Monoclinic BaSr3Hg2Bi4 from first principles

BaSr3Hg2Bi4 was built from Ba2HgBi2 (Ibam; itself made from Ba2ZnSb2 by substitution) by replacing 75% of the Ba by Sr in an ordered pattern.

Method
We optimised the atoms and lattice with plane-wave PBEsol in VASP, keeping the symmetry. For comparison we relaxed it with the machine-learned potential MACE-MPA-0.

Computing times, on virtual CPUs of a shared server
Method | k-points | One run
PBEsol (VASP) | 6×6×6 | 2.9 min on 16 CPUs
MACE-MPA-0 | n/a | under 1 s on 1 CPU
One run is the wall time to compute the 10-atom cell from scratch, at fixed geometry with those k-points, plus any analysis of its bands, orbitals and charges, which differs between methods.

The density of states is a broadened average over interpolated bands, and can be 20% or more from the value at the Fermi level itself.

Structure
The crystal is monoclinic (Cm). Its primitive cell in JSON:
{"lattice_angstrom": [[-3.606, 7.0419, 3.5483], [3.606, -7.0419, 3.5483], [3.5577, 7.017, -3.5483]], "species": ["Sr", "Sr", "Sr", "Ba", "Hg", "Hg", "Bi", "Bi", "Bi", "Bi"], "fractional": [[0.8687, 0.2121, 0.0808], [0.1308, 0.7872, 0.918], [0.369, 0.2886, 0.6575], [0.6337, 0.7083, 0.342], [0.7491, 0.2511, 0.4986], [0.2475, 0.7495, 0.4986], [0.6267, 0.2253, 0.852], [0.3703, 0.7698, 0.1401], [0.8788, 0.7383, 0.617], [0.1254, 0.2699, 0.3953]]}

Stability
At 0 K, MACE-MPA-0 finds no imaginary vibration in a supercell of 80 atoms. Its PBEsol energy of mixing from Ba2HgBi2 and Sr2HgBi2 in the Ibam structure is +6 meV/atom.

Properties
Property | PBEsol | MACE-MPA-0
Formation energy (eV/atom) | −0.710 | −0.669
Volume per atom (Å³) | 35.74 | 37.86
Bulk modulus (GPa) | n/a | 28
Density of states within 0.4 eV of E_F (states/eV per atom) | 0.24 | n/a

It has no band gap in PBEsol, and the states at the Fermi level are mainly Bi p.